Computed properties of La2YSb3O8I2 (I4mm)

This crystal was modelled from LaBi2O4I (P4/mmm) by replacing Bi by Y, then replacing 75% of the Y by Sb in an ordered pattern.

How was it computed?
Structure relaxed by HSE06 in the program VASP. Relaxed separately: r2SCAN (VASP) and the machine-learned potential SevenNet-l3i5.

Computing times, on virtual CPUs of a shared Intel Xeon server
Method | k-points | One run
HSE06 (VASP) | 2×2×2 | 6.3 min on 8 CPUs
r2SCAN (VASP) | 5×5×5 | 4.1 min on 4 CPUs
SevenNet-l3i5 | n/a | under 1 s on 1 CPU
One run is the wall time to compute the 16-atom cell from scratch, at fixed geometry with those k-points, plus any analysis of its bands, orbitals and charges, which differs between methods. Semilocal runs correct the energies, forces and stresses of HSE06 (VASP) for a coarse k-mesh, and a single run's time leaves them out.

Spin-orbit coupling is left out of the properties listed below, though the crystal holds I and Sb. The formation energy's elemental references include the I2 molecule. The HSE06 k-mesh is coarse, which can put its gap about 0.1 eV off.

What does the calculation predict?
Property | HSE06 | r2SCAN | SevenNet-l3i5
Band gap (eV) | 1.99 | 1.51 | n/a
Formation energy (eV/atom) | −2.315 | −2.464 | −2.230
Volume per atom (Å³) | 18.38 | 18.53 | 19.20
Bulk modulus (GPa) | n/a | n/a | 54
Harmonic-mean electron mass (m_e) | n/a | 1.080 | n/a
Harmonic-mean hole mass (m_e) | n/a | 1.11 | n/a

In HSE06 the gap is indirect; the valence edge is mainly O p, Sb s and I p.

What is known of its stability?
At 0 K, SevenNet-l3i5 finds it unstable, with imaginary vibration in a supercell of 64 atoms (down to 27i cm⁻¹). Its HSE06 energy of mixing from LaY2O4I and LaSb2O4I in the P4/mmm structure is −32 meV/atom.

Where are the atoms?
Tetragonal, I4mm (No. 107), with a = 5.520 Å, c = 19.300 Å
O 8c (0.250, 0.250, 0.0794), 8c (0.246, 0.246, 0.4207)
I 4b (0, 1/2, 0.2569)
La 4b (0, 1/2, 0.4963)
Sb 2a (0, 0, 0.1287), 2a (0, 0, 0.6274), 2a (0, 0, 0.3718)
Y 2a (0, 0, 0.8652)

La has 8 O at 2.44 to 2.53 Å; Y has 4 I at 3.46 and 4 O at 2.25 Å; Sb has 4 O at 2.14 to 2.17 Å.